Rb2YH5 (I4mm)

Rb2YH5 was modelled from Cs2AuH5 (I4mm) by replacing Cs by Rb, then replacing Au by Y.

Method
Structure relaxed by PBEsol in our DFT code. Relaxed separately: the hybrid HSE06 (our DFT code) and r2SCAN (our DFT code).

Computing times, on virtual CPUs of a shared AMD EPYC server
Method | k-points | One run
PBEsol (our DFT code) | 6×6×6 | 25 s on 1 CPU
r2SCAN (our DFT code) | 6×6×6 | 21 s on 1 CPU
HISS (our DFT code) | 3×3×3 | 41 s on 1 CPU
HSE06 (our DFT code) | 3×3×3 | 38 s on 1 CPU
One run is the wall time to compute the 8-atom cell from scratch, at fixed geometry with those k-points, plus any analysis of its bands, orbitals and charges, which differs between methods. Semilocal runs correct the energies, forces and stresses of HISS (our DFT code) and HSE06 (our DFT code) for a coarse k-mesh, and a single run's time leaves them out.

An atom moved by 0.9 Å as the cell relaxed, so its bonds may not be those that it was built with. A machine-learned potential finds that this structure, once disturbed, distorts and gains at least 33 meV per atom. The HSE06 k-mesh is coarse, which can put its gap about 0.05 eV off.

Structure
The crystal is tetragonal (I4mm). Its primitive cell in POSCAR format:
Rb2YH5
1.0
3.4178 -3.4178 5.3895
-3.4178 3.4178 5.3895
-3.4178 -3.4178 -5.3895
H Rb Y
5 2 1
Direct
0.0298 0.0298 0
0.4998 0.4998 0.3992
0.4998 0.1007 0
0.1007 0.1007 0.6008
0.1007 0.4998 0
0.4167 0.9167 0.5
0.9167 0.4167 0.5
0.2252 0.2252 0

Properties
Property | PBEsol | HSE06 | r2SCAN
Band gap (eV) | 2.90 | 4.05 | 3.35
Formation energy (eV/atom) | −0.116 | −0.187 | −0.207
Volume per atom (Å³) | 31.48 | 33.66 | 29.01
Harmonic-mean electron mass (m_e) | 1.669 | 1.685 | 1.602
Long-wavelength refractive index | 1.48 | n/a | 1.49

In PBEsol the gap is direct; the valence edge is mainly H s; the conduction edge is mainly Y d and Rb s. OFR2 in the program VASP has no result, as it failed a test of convergence. The machine-learned potential SevenNet-0+D3(BJ) has no result, as it relaxes the crystal to another structure.

Stability
At 0 K, PBEsol finds it unstable, with imaginary vibration at the zone centre (down to 138i cm⁻¹).